Crystal record: BaCaPb2Sn4O12 (P4/mmm)

This crystal was derived from BaSrSn2O6 (Pmm2; itself made from BaTiO3 by substitution) by replacing Sr by Pb, then replacing 50% of the Ba by Ca in an ordered pattern.

r2SCAN: meta-GGA DFT (VASP), gave the structure
HSE06@PBE: hybrid DFT (GPAW), at the r2SCAN geometry

Computing times, on virtual CPUs of a shared Intel Xeon server
Method | k-points | One run
r2SCAN (VASP) | 4×4×3 | not given
SCAN (VASP) | 4×4×3 | not given
HSE06@PBE (GPAW) | 2×2×2 | 6.2 min on 6 CPUs
One run is the wall time to compute the 20-atom cell from scratch, at fixed geometry with those k-points, plus any analysis of its bands, orbitals and charges, which differs between methods.

A machine-learned potential finds that this structure, once disturbed, distorts and gains at least 48 meV per atom. Spin-orbit coupling is left out of the properties listed below, though the crystal holds Pb.

The crystal is tetragonal (P4/mmm). Its primitive cell in POSCAR format:
BaCaPb2Sn4O12
1.0
-4.082 0 -4.082
4.082 0 -4.082
0 -8.1563 0
O Pb Sn Ca Ba
12 2 4 1 1
Direct
0.2898 0.7898 0.2474
0.7822 0.2822 0.2474
0.536 0.536 0
0.036 0.036 0
0.7822 0.7898 0.2474
0.2898 0.2822 0.2474
0.2898 0.7898 0.7526
0.7822 0.2822 0.7526
0.536 0.536 0.5
0.036 0.036 0.5
0.7822 0.7898 0.7526
0.2898 0.2822 0.7526
0.536 0.036 0.5
0.036 0.536 0.5
0.536 0.536 0.25
0.036 0.036 0.25
0.536 0.536 0.75
0.036 0.036 0.75
0.536 0.036 0
0.036 0.536 0

At 0 K, the machine-learned potential SevenNet-0 finds it unstable, with imaginary vibration at the zone centre (down to 177i cm⁻¹).

Property | r2SCAN | HSE06@PBE
Band gap (eV) | 2.14 | 3.11
Formation energy (eV/atom) | −2.002 | n/a
Volume per atom (Å³) | 13.59 | n/a
Harmonic-mean electron mass (m_e) | 0.258 | n/a

In r2SCAN the gap is nearly direct in this ordered cell; the valence edge is mainly O p; the conduction edge is mainly Sn s and O s. Local-orbital LDA in the program SIESTA disagrees on the band gap, giving 0.90 eV. PBEsol in the program VASP disagrees on the band gap, giving 1.33 eV.